Relaxed structures: MgY2ScN

In MgY2ScN, every Mg atom was replaced by Cu, Zn or Cd. Each began in the structure of MgY2ScN, and the atoms and the lattice relaxed within its symmetry.

MgY2ScN (P4/mmm), relaxed in PBEsol (our DFT code):
{"group": "P4/mmm", "cell": {"a": 4.896, "c": 4.36}, "sites": [["Mg", "1c", 0.5, 0.5, 0], ["N", "1b", 0, 0, 0.5], ["Sc", "1a", 0, 0, 0], ["Y", "2e", 0, 0.5, 0.5]]}

MgY2ScN (P4/mmm), relaxed in AM05 (VASP):
{"group": "P4/mmm", "cell": {"a": 4.899, "c": 4.374}, "sites": [["Mg", "1c", 0.5, 0.5, 0], ["N", "1b", 0, 0, 0.5], ["Sc", "1a", 0, 0, 0], ["Y", "2e", 0, 0.5, 0.5]]}

MgY2ScN (P4/mmm), relaxed in vdW-DF2 (VASP):
{"group": "P4/mmm", "cell": {"a": 5.016, "c": 4.442}, "sites": [["Mg", "1c", 0.5, 0.5, 0], ["N", "1b", 0, 0, 0.5], ["Sc", "1a", 0, 0, 0], ["Y", "2e", 0, 0.5, 0.5]]}

MgY2ScN (P4/mmm), relaxed in r2SCAN+D3(BJ)-ATM (our DFT code):
{"group": "P4/mmm", "cell": {"a": 4.934, "c": 4.386}, "sites": [["Mg", "1c", 0.5, 0.5, 0], ["N", "1b", 0, 0, 0.5], ["Sc", "1a", 0, 0, 0], ["Y", "2e", 0, 0.5, 0.5]]}

CuY2ScN (P4/mmm), unstable to distortion according to a learned potential, relaxed in PBEsol (our DFT code):
{"group": "P4/mmm", "cell": {"a": 4.769, "c": 4.206}, "sites": [["Cu", "1c", 0.5, 0.5, 0], ["N", "1b", 0, 0, 0.5], ["Sc", "1a", 0, 0, 0], ["Y", "2e", 0, 0.5, 0.5]]}

CuY2ScN (P4/mmm), unstable to distortion according to a learned potential, relaxed in vdW-DF2 (VASP):
{"group": "P4/mmm", "cell": {"a": 4.926, "c": 4.298}, "sites": [["Cu", "1c", 0.5, 0.5, 0], ["N", "1b", 0, 0, 0.5], ["Sc", "1a", 0, 0, 0], ["Y", "2e", 0, 0.5, 0.5]]}

CuY2ScN (P4/mmm), unstable to distortion according to a learned potential, relaxed in r2SCAN+D3(BJ)-ATM (our DFT code):
{"group": "P4/mmm", "cell": {"a": 4.81, "c": 4.22}, "sites": [["Cu", "1c", 0.5, 0.5, 0], ["N", "1b", 0, 0, 0.5], ["Sc", "1a", 0, 0, 0], ["Y", "2e", 0, 0.5, 0.5]]}

ZnY2ScN (P4/mmm), unstable to distortion according to a learned potential, relaxed in PBEsol (our DFT code):
{"group": "P4/mmm", "cell": {"a": 4.756, "c": 4.306}, "sites": [["N", "1b", 0, 0, 0.5], ["Sc", "1a", 0, 0, 0], ["Y", "2e", 0, 0.5, 0.5], ["Zn", "1c", 0.5, 0.5, 0]]}

ZnY2ScN (P4/mmm), unstable to distortion according to a learned potential, relaxed in vdW-DF2 (VASP):
{"group": "P4/mmm", "cell": {"a": 4.903, "c": 4.403}, "sites": [["N", "1b", 0, 0, 0.5], ["Sc", "1a", 0, 0, 0], ["Y", "2e", 0, 0.5, 0.5], ["Zn", "1c", 0.5, 0.5, 0]]}

ZnY2ScN (P4/mmm), unstable to distortion according to a learned potential, relaxed in r2SCAN+D3(BJ)-ATM (our DFT code):
{"group": "P4/mmm", "cell": {"a": 4.779, "c": 4.346}, "sites": [["N", "1b", 0, 0, 0.5], ["Sc", "1a", 0, 0, 0], ["Y", "2e", 0, 0.5, 0.5], ["Zn", "1c", 0.5, 0.5, 0]]}

CdY2ScN (P4/mmm), relaxed in PBEsol (our DFT code):
{"group": "P4/mmm", "cell": {"a": 4.801, "c": 4.388}, "sites": [["Cd", "1c", 0.5, 0.5, 0], ["N", "1b", 0, 0, 0.5], ["Sc", "1a", 0, 0, 0], ["Y", "2e", 0, 0.5, 0.5]]}

CdY2ScN (P4/mmm), relaxed in AM05 (VASP):
{"group": "P4/mmm", "cell": {"a": 4.805, "c": 4.399}, "sites": [["Cd", "1c", 0.5, 0.5, 0], ["N", "1b", 0, 0, 0.5], ["Sc", "1a", 0, 0, 0], ["Y", "2e", 0, 0.5, 0.5]]}

CdY2ScN (P4/mmm), relaxed in vdW-DF2 (VASP):
{"group": "P4/mmm", "cell": {"a": 4.952, "c": 4.495}, "sites": [["Cd", "1c", 0.5, 0.5, 0], ["N", "1b", 0, 0, 0.5], ["Sc", "1a", 0, 0, 0], ["Y", "2e", 0, 0.5, 0.5]]}

CdY2ScN (P4/mmm), relaxed in r2SCAN+D3(BJ)-ATM (our DFT code):
{"group": "P4/mmm", "cell": {"a": 4.826, "c": 4.435}, "sites": [["Cd", "1c", 0.5, 0.5, 0], ["N", "1b", 0, 0, 0.5], ["Sc", "1a", 0, 0, 0], ["Y", "2e", 0, 0.5, 0.5]]}

CdY2ScN (P4/mmm), held on the lattice of MgY2ScN, relaxed in r2SCAN (our DFT code):
{"group": "P4/mmm", "cell": {"a": 4.954, "c": 4.399}, "sites": [["Cd", "1c", 0.5, 0.5, 0], ["N", "1b", 0, 0, 0.5], ["Sc", "1a", 0, 0, 0], ["Y", "2e", 0, 0.5, 0.5]]}

CdY2ScN (P4/mmm), held on the lattice of MgY2ScN, relaxed in PBEsol (our DFT code):
{"group": "P4/mmm", "cell": {"a": 4.896, "c": 4.36}, "sites": [["Cd", "1c", 0.5, 0.5, 0], ["N", "1b", 0, 0, 0.5], ["Sc", "1a", 0, 0, 0], ["Y", "2e", 0, 0.5, 0.5]]}

CdY2ScN (P4/mmm), held on the lattice of MgY2ScN, relaxed in vdW-DF2 (VASP):
{"group": "P4/mmm", "cell": {"a": 5.016, "c": 4.441}, "sites": [["Cd", "1c", 0.5, 0.5, 0], ["N", "1b", 0, 0, 0.5], ["Sc", "1a", 0, 0, 0], ["Y", "2e", 0, 0.5, 0.5]]}

CdY2ScN (P4/mmm), held on the lattice of MgY2ScN, relaxed in r2SCAN+D3(BJ)-ATM (our DFT code):
{"group": "P4/mmm", "cell": {"a": 4.934, "c": 4.386}, "sites": [["Cd", "1c", 0.5, 0.5, 0], ["N", "1b", 0, 0, 0.5], ["Sc", "1a", 0, 0, 0], ["Y", "2e", 0, 0.5, 0.5]]}
